Orthorhombic Ca2HfSc3Ir4 from first principles

This crystal was built from CaHf2Ir2 (I4/mmm) by replacing 75% of the Hf by Zr in an ordered pattern, then replacing Zr by Sc.

r2SCAN: meta-GGA DFT (VASP), gave the structure
PBEsol: plane-wave DFT (GPAW), relaxed for itself
MACE-MPA-0: machine-learned potential, relaxed for itself

Computing times, on virtual CPUs of a shared Intel Xeon server
Method | k-points | One run
r2SCAN (VASP) | 5×6×6 | not given
PBEsol (GPAW) | 5×6×6 | 5.4 min on 6 CPUs
OFR2 (VASP) | 5×6×6 | not given
MACE-MPA-0 | n/a | under 1 s on 1 CPU
One run is the wall time to compute the 10-atom cell from scratch, at fixed geometry with those k-points, plus any analysis of its bands, orbitals and charges, which differs between methods.

The density of states is a broadened average over interpolated bands, and can be 20% or more from the value at the Fermi level itself.

The crystal is orthorhombic (C222). Its primitive cell in extended XYZ format, in Å:
10
Lattice="-4.3657 4.3657 0 -4.3633 -4.3633 0 2.1817 2.1817 5.6983" pbc="T T T"
Ca -4.356 4.356 0
Ca -4.375 0.011 0
Sc -4.365 2.183 2.849
Sc -0.001 2.182 2.849
Sc -2.182 0.001 2.849
Hf -2.183 4.365 2.849
Ir -4.314 4.365 4.421
Ir -4.416 0.002 4.421
Ir -2.184 2.235 1.277
Ir -6.546 2.132 1.277

At 0 K, MACE-MPA-0 finds no imaginary vibration in a supercell of 80 atoms.

Property | Method and value
Formation energy (eV/atom) | r2SCAN gives −0.826, PBEsol gives −0.658, MACE-MPA-0 gives −0.723
Volume per atom (Å³) | r2SCAN gives 21.71, PBEsol gives 21.18, MACE-MPA-0 gives 21.96
Bulk modulus (GPa) | MACE-MPA-0 gives 87
Density of states at E_F (states/eV per atom) | r2SCAN gives 0.42, PBEsol gives 0.44

It has no band gap in r2SCAN, and the states at the Fermi level are mainly Ir d, Sc d and Ir p.